ZrNb2WP4 (Pmm2)

ZrNb2WP4 was modelled from TaNb2WP4 (Pmm2; itself made from TaP by substitution) by replacing Ta by Zr.

Method
We optimised the atoms and lattice with plane-wave r2SCAN in our DFT code, keeping the symmetry. For comparison we relaxed it with the hybrid HSE06 (our DFT code).

Computing times, on virtual CPUs of a shared AMD EPYC server
Method | k-points | One run
r2SCAN (our DFT code) | 11×11×3 | 61 s on 1 CPU
OFR2 (VASP) | 11×11×3 | not given
r2SCAN+SOC (our DFT code) | 11×11×3 | 1.9 min on 6 CPUs
HSE06 (our DFT code) | 9×9×3 | 65 s on 4 CPUs
HISS (our DFT code) | 9×9×3 | 60 s on 4 CPUs
One run is the wall time to compute the 8-atom cell from scratch, at fixed geometry with those k-points, plus any analysis of its bands, orbitals and charges, which differs between methods.

The formation energy's elemental references include orthorhombic P. The resistivity is only the part that phonons cause in a perfect, ordered crystal, by the Boltzmann equation with harmonic phonons and no thermal expansion. In tests, half of 74 compounds measured 1.1 to 2 times r2SCAN's value, or 1.2 to 2.1 times PBEsol's, in part from their defects. A quarter measured more, carbides often several times as much, and a few about a third less than was computed. Spin-orbit coupling is left out, and can matter with W: in tests with Ta, W, Re, Ir and Pt, leaving it out put the resistivity 4 to 36% low. The mean over directions is the inverse of the mean conductivity, and is near a polycrystal's value. HSE06 tends to make a metal's bands too wide and its moments too large, so a GGA is often nearer to measurement.

Structure
data_ZrNb2WP4
_symmetry_space_group_name_H-M 'Pmm2'
_symmetry_Int_Tables_number 25
_cell_length_a 3.34
_cell_length_b 3.341
_cell_length_c 11.59
_cell_angle_alpha 90
_cell_angle_beta 90
_cell_angle_gamma 90
loop_
_atom_site_label
_atom_site_fract_x
_atom_site_fract_y
_atom_site_fract_z
P1 0.5 0 0.4025
P2 0 0 0.1614
P3 0 0.5 0.9253
P4 0.5 0.5 0.6747
Nb1 0 0 0.7619
Nb2 0.5 0.5 0.2389
Zr1 0 0.5 0.4974
W1 0.5 0 0.0019

Properties
Formation energy (eV/atom): r2SCAN gives −0.984, HSE06 gives −1.036
Volume per atom (Å³): r2SCAN gives 16.16, HSE06 gives 15.88
Resistivity from phonons at 300 K (mean over directions), in μΩ cm: r2SCAN gives 55.6

It has no band gap in r2SCAN. It has none in HSE06 or HISS either.

Stability
At 0 K, r2SCAN finds no imaginary vibration in a supercell of 256 atoms.